Relaxed structures: Sc2Pd

In Sc2Pd, one Pd atom in 8 was replaced by Co or Ag. All runs used one cell of 24 atoms, in which the atoms and the lattice relaxed.

Co substituting for Pd in Sc2Pd (Fd-3m), 1 in 8, relaxed in r2SCAN:
{"group": "R3m", "cell": {"a": 8.679, "c": 21.902}, "sites": [["Co", "3a", 0, 0, 0.1439], ["Pd", "3a", 0, 0, 0.5859], ["Pd", "9b", 0.0932, 0.5466, 0.1433], ["Pd", "9b", 0.2159, 0.4317, 0.9541], ["Sc", "3a", 0, 0, 0.3852], ["Sc", "9b", 0.0364, 0.5182, 0.873], ["Sc", "9b", 0.087, 0.5435, 0.4745], ["Sc", "9b", 0.0949, 0.5475, 0.7284], ["Sc", "9b", 0.2087, 0.4175, 0.6026], ["Sc", "9b", 0.2099, 0.4199, 0.3525]]}

Co substituting for Pd in Sc2Pd (Fd-3m), 1 in 8, relaxed in PBEsol:
{"group": "R3m", "cell": {"a": 8.584, "c": 21.7}, "sites": [["Co", "3a", 0, 0, 0.1434], ["Pd", "3a", 0, 0, 0.5855], ["Pd", "9b", 0.0946, 0.5473, 0.1434], ["Pd", "9b", 0.2156, 0.4312, 0.9543], ["Sc", "3a", 0, 0, 0.3849], ["Sc", "9b", 0.0375, 0.5188, 0.873], ["Sc", "9b", 0.0872, 0.5436, 0.4747], ["Sc", "9b", 0.0934, 0.5467, 0.7285], ["Sc", "9b", 0.2082, 0.4164, 0.6023], ["Sc", "9b", 0.2097, 0.4194, 0.3525]]}

Ag substituting for Pd in Sc2Pd (Fd-3m), 1 in 8, spin-polarized, relaxed in r2SCAN:
{"group": "R3m", "cell": {"a": 8.836, "c": 21.619}, "sites": [["Ag", "3a", 0, 0, 0.8338], ["Pd", "3a", 0, 0, 0.405], ["Pd", "9b", 0.0928, 0.5464, 0.3894], ["Pd", "9b", 0.214, 0.428, 0.1997], ["Sc", "3a", 0, 0, 0.6292], ["Sc", "9b", 0.0147, 0.5074, 0.1242], ["Sc", "9b", 0.0882, 0.5441, 0.977], ["Sc", "9b", 0.0892, 0.5446, 0.7271], ["Sc", "9b", 0.2084, 0.4169, 0.6059], ["Sc", "9b", 0.2105, 0.421, 0.854]]}

Ag substituting for Pd in Sc2Pd (Fd-3m), 1 in 8, spin-polarized, relaxed in PBEsol:
{"group": "R3m", "cell": {"a": 8.74, "c": 21.395}, "sites": [["Ag", "3a", 0, 0, 0.834], ["Pd", "3a", 0, 0, 0.4046], ["Pd", "9b", 0.0946, 0.5473, 0.3892], ["Pd", "9b", 0.2127, 0.4253, 0.1995], ["Sc", "3a", 0, 0, 0.6278], ["Sc", "9b", 0.0153, 0.5076, 0.1246], ["Sc", "9b", 0.087, 0.5435, 0.9774], ["Sc", "9b", 0.0887, 0.5444, 0.7274], ["Sc", "9b", 0.2085, 0.4169, 0.6058], ["Sc", "9b", 0.2102, 0.4204, 0.854]]}
